Relaxed structures: GaAl2BN4

In GaAl2BN4, a fraction x of the Al atoms was replaced by Sc. Every composition used one cell of 16 atoms with 4 of these sites, and the atoms and the lattice relaxed.

GaSc2BN4 (Aem2), relaxed in PBE (VASP):
{"group": "Aem2", "cell": {"a": 8.532, "b": 6.364, "c": 6.434}, "sites": [["B", "4c", 0.3258, 0.25, 0.2119], ["Ga", "4b", 0.5, 0, 0.0138], ["N", "4c", 0.0246, 0.25, 0.817], ["N", "4c", 0.468, 0.25, 0.3445], ["N", "8d", 0.278, 0.0483, 0.117], ["Sc", "4a", 0, 0, 0.0725], ["Sc", "4c", 0.2649, 0.25, 0.8064]]}
